Relaxed structures: Cd6HgSe7

One point defect at a time was put into Cd6HgSe7: Se vacancy (site 1 of 7); Li interstitial. The perfect cell has 42 atoms. Its lattice was held, and the atoms relaxed.

Cd6HgSe7 (R3m), relaxed in r2SCAN+D3(BJ):
{"group": "R3m", "cell": {"a": 4.321, "c": 73.976}, "sites": [["Cd", "3a", 0, 0, 0.0003], ["Cd", "3a", 0, 0, 0.1429], ["Cd", "3a", 0, 0, 0.4287], ["Cd", "3a", 0, 0, 0.5713], ["Cd", "3a", 0, 0, 0.7145], ["Cd", "3a", 0, 0, 0.8571], ["Hg", "3a", 0, 0, 0.2856], ["Se", "3a", 0, 0, 0.1072], ["Se", "3a", 0, 0, 0.2497], ["Se", "3a", 0, 0, 0.393], ["Se", "3a", 0, 0, 0.5355], ["Se", "3a", 0, 0, 0.6788], ["Se", "3a", 0, 0, 0.8213], ["Se", "3a", 0, 0, 0.9646]]}

A neutral Se vacancy (site 1 of 7) in Cd6HgSe7 (R3m), 42-atom cell, relaxed in r2SCAN:
41
Lattice="6.5158 3.7619 0 0 7.5238 0 0 -2.5079 24.7996" pbc="T T T"
Cd 4.344 6.889 0.137
Se 2.262 3.617 2.342
Se 6.426 3.617 2.342
Se 4.344 7.375 2.678
Hg 2.053 1.144 3.327
Hg 0.119 4.906 3.327
Hg 4.344 4.772 3.586
Se 2.152 1.183 6.056
Se 0.02 4.945 6.056
Se 4.344 4.937 6.212
Cd 4.344 2.385 7.01
Cd 0.032 2.466 7.037
Cd 2.14 6.227 7.037
Se 4.344 2.493 9.695
Se 2.173 6.274 9.715
Se 6.515 6.274 9.715
Cd 2.179 3.762 10.631
Cd 6.509 3.762 10.631
Cd 4.344 7.528 10.658
Se 2.177 3.828 13.308
Se 6.511 3.828 13.308
Se 4.344 7.6 13.335
Cd 4.344 5.089 14.243
Cd 2.157 1.327 14.25
Cd 0.015 5.089 14.25
Se 2.128 1.407 16.928
Se 4.344 5.137 16.918
Se 0.044 5.169 16.928
Cd 4.344 2.607 17.801
Cd 2.223 6.442 17.882
Cd 6.465 6.442 17.882
Se 4.344 2.629 20.467
Se 2.283 6.53 20.567
Se 6.405 6.53 20.567
Cd 2.187 3.958 21.267
Cd 6.501 3.958 21.267
Cd 4.344 7.811 21.882
Se 0.133 -0.105 23.92
Se 2.039 3.657 23.92
Cd 2.701 1.036 24.405
Cd 5.987 1.036 24.405

A neutral Se vacancy (site 1 of 7) in Cd6HgSe7 (R3m), 42-atom cell, relaxed in PBEsol:
41
Lattice="6.4626 3.7312 0 0 7.4624 0 0 -2.4875 24.5822" pbc="T T T"
Cd 4.308 6.816 0.131
Se 2.239 3.583 2.312
Se 6.377 3.583 2.312
Se 4.308 7.314 2.654
Hg 2.04 1.132 3.297
Hg 0.115 4.863 3.297
Hg 4.308 4.739 3.528
Se 2.133 1.168 5.997
Se 0.021 4.899 5.997
Se 4.308 4.891 6.142
Cd 4.308 2.364 6.943
Cd 0.027 2.438 6.973
Cd 2.127 6.169 6.973
Se 4.308 2.473 9.607
Se 2.156 6.222 9.629
Se 6.461 6.222 9.629
Cd 2.161 3.731 10.537
Cd 6.456 3.731 10.537
Cd 4.308 7.468 10.565
Se 2.159 3.798 13.193
Se 6.457 3.798 13.193
Se 4.308 7.54 13.221
Cd 2.139 1.318 14.128
Cd 0.015 5.049 14.128
Cd 4.308 5.049 14.12
Se 2.109 1.398 16.786
Se 0.046 5.13 16.786
Se 4.308 5.096 16.775
Cd 4.308 2.587 17.648
Cd 2.207 6.392 17.732
Cd 6.41 6.392 17.732
Se 4.308 2.614 20.294
Se 2.266 6.485 20.396
Se 6.35 6.485 20.396
Cd 2.17 3.933 21.09
Cd 6.447 3.933 21.09
Cd 4.308 0.293 21.692
Se 0.147 -0.112 23.716
Se 2.007 3.619 23.716
Cd 2.693 1.03 24.185
Cd 5.924 1.03 24.185

A neutral Se vacancy (site 1 of 7) in Cd6HgSe7 (R3m), 42-atom cell, relaxed in r2SCAN+D3(BJ):
41
Lattice="6.4813 3.742 0 0 7.484 0 0 -2.4947 24.6586" pbc="T T T"
Cd 4.321 6.88 0.125
Se 2.256 3.607 2.317
Se 6.386 3.607 2.317
Se 4.321 7.349 2.662
Hg 2.034 1.147 3.296
Hg 0.126 4.888 3.296
Hg 4.321 4.762 3.568
Se 2.138 1.183 6.01
Se 0.022 4.925 6.01
Se 4.321 4.918 6.181
Cd 4.321 2.372 6.961
Cd 0.034 2.461 6.995
Cd 2.126 6.203 6.995
Se 4.321 2.478 9.633
Se 2.162 6.242 9.659
Se 6.48 6.242 9.659
Cd 2.169 3.741 10.568
Cd 6.473 3.741 10.568
Cd 4.321 7.489 10.601
Se 2.166 3.803 13.232
Se 6.476 3.803 13.232
Se 4.321 7.557 13.263
Cd 2.144 1.316 14.173
Cd 0.016 5.058 14.173
Cd 4.321 5.057 14.165
Se 2.113 1.396 16.837
Se 0.047 5.138 16.837
Se 4.321 5.102 16.826
Cd 4.321 2.584 17.706
Cd 2.215 6.403 17.788
Cd 6.427 6.403 17.788
Se 4.321 2.599 20.359
Se 2.276 6.494 20.457
Se 6.365 6.494 20.457
Cd 2.178 3.933 21.148
Cd 6.464 3.933 21.148
Cd 4.321 7.752 21.78
Se 0.14 -0.107 23.791
Se 2.02 3.635 23.791
Cd 2.697 1.019 24.258
Cd 5.945 1.019 24.258

A neutral Li interstitial in Cd6HgSe7 (R3m), 42-atom cell, relaxed in r2SCAN:
43
Lattice="6.5158 3.7619 0 0 7.5238 0 0 -2.5079 24.7996" pbc="T T T"
Se 0 0.001 2.571
Se 2.172 3.763 2.571
Se 4.344 7.526 2.648
Hg 2.109 1.291 3.441
Hg 4.344 4.947 3.438
Hg 0.063 5.053 3.441
Li 4.344 7.523 5.217
Se 2.228 1.22 6.211
Se 4.344 5.079 6.211
Se 6.46 8.744 6.211
Cd 0.061 2.471 7.191
Cd 4.344 2.578 7.191
Cd 2.111 6.233 7.191
Se 0.012 2.5 9.809
Se 4.344 2.52 9.809
Se 2.16 6.261 9.809
Cd 0 -0.001 10.716
Cd 2.172 3.761 10.716
Cd 4.344 7.522 10.668
Se 0 -0.001 13.345
Se 2.172 3.761 13.345
Se 4.344 7.522 13.309
Cd 2.179 1.249 14.209
Cd 4.344 5.024 14.212
Cd 6.508 8.773 14.209
Se 2.174 1.252 16.852
Se 4.344 5.018 16.854
Se 6.514 8.776 16.852
Cd 0.002 2.507 17.713
Cd 4.344 2.509 17.713
Cd 2.17 6.269 17.713
Se 0.004 2.511 20.368
Se 4.344 2.505 20.368
Se 2.167 6.273 20.368
Cd 2.177 3.766 21.213
Cd 6.51 3.766 21.213
Cd 4.344 7.519 21.211
Se 2.18 3.768 23.882
Se 6.508 3.768 23.882
Se 4.344 7.516 23.881
Cd 2.172 1.255 24.697
Cd 0 5.017 24.697
Cd 4.344 5.018 24.728

A neutral Li interstitial in Cd6HgSe7 (R3m), 42-atom cell, relaxed in PBEsol:
43
Lattice="6.4626 3.7312 0 0 7.4624 0 0 -2.4875 24.5822" pbc="T T T"
Se 0 0.001 2.559
Se 2.155 3.732 2.559
Se 4.308 7.464 2.6
Hg 2.105 1.273 3.425
Hg 4.308 4.921 3.425
Hg 0.05 5.005 3.425
Li 4.308 7.462 5.165
Se 2.195 1.219 6.158
Se 4.308 5.021 6.158
Se 6.422 8.682 6.158
Cd 0.043 2.462 7.127
Cd 4.308 2.537 7.127
Cd 2.111 6.193 7.127
Se 0.01 2.48 9.725
Se 4.308 2.498 9.725
Se 2.144 6.212 9.725
Cd 0 -0.001 10.618
Cd 2.154 3.73 10.618
Cd 4.308 7.461 10.577
Se 0 -0.001 13.227
Se 2.154 3.731 13.227
Se 4.308 7.461 13.196
Cd 2.16 1.24 14.082
Cd 4.308 4.982 14.084
Cd 6.456 8.702 14.082
Se 2.156 1.242 16.703
Se 4.308 4.976 16.705
Se 6.461 8.705 16.703
Cd 0.002 2.487 17.556
Cd 4.308 2.488 17.556
Cd 2.153 6.218 17.556
Se 0.002 2.489 20.187
Se 4.308 2.486 20.187
Se 2.152 6.22 20.187
Cd 2.157 3.733 21.026
Cd 6.46 3.733 21.026
Cd 4.308 7.46 21.024
Se 2.156 3.733 23.671
Se 6.461 3.733 23.671
Se 4.308 7.461 23.669
Cd 2.154 1.245 24.494
Cd 0 4.976 24.494
Cd 4.308 4.976 24.486

A neutral Li interstitial in Cd6HgSe7 (R3m), 42-atom cell, relaxed in r2SCAN+D3(BJ):
43
Lattice="6.4813 3.742 0 0 7.484 0 0 -2.4947 24.6586" pbc="T T T"
Se 0 0.001 2.555
Se 2.161 3.743 2.555
Se 4.321 7.487 2.63
Hg 2.098 1.284 3.424
Hg 4.321 4.922 3.422
Hg 0.062 5.026 3.424
Li 4.321 7.483 5.187
Se 2.215 1.214 6.175
Se 4.321 5.051 6.174
Se 6.427 8.698 6.175
Cd 0.062 2.457 7.147
Cd 4.321 2.566 7.147
Cd 2.098 6.199 7.147
Se 0.012 2.486 9.752
Se 4.321 2.507 9.752
Se 2.148 6.228 9.752
Cd 4.321 7.482 10.602
Cd 0 -0.001 10.655
Cd 2.161 3.741 10.655
Se 4.321 7.482 13.231
Se 0 -0.001 13.271
Se 2.161 3.741 13.271
Cd 2.169 1.242 14.128
Cd 4.321 4.998 14.131
Cd 6.473 8.726 14.128
Se 2.163 1.246 16.757
Se 4.321 4.992 16.76
Se 6.479 8.73 16.757
Cd 0.003 2.494 17.613
Cd 4.321 2.496 17.613
Cd 2.158 6.236 17.613
Se 0.005 2.498 20.254
Se 4.321 2.491 20.253
Se 2.155 6.24 20.254
Cd 2.166 3.746 21.094
Cd 6.475 3.746 21.094
Cd 4.321 7.478 21.092
Se 2.169 3.748 23.748
Se 6.473 3.748 23.748
Se 4.321 7.476 23.746
Cd 2.161 1.249 24.556
Cd 0 4.991 24.556
Cd 4.321 4.992 24.591
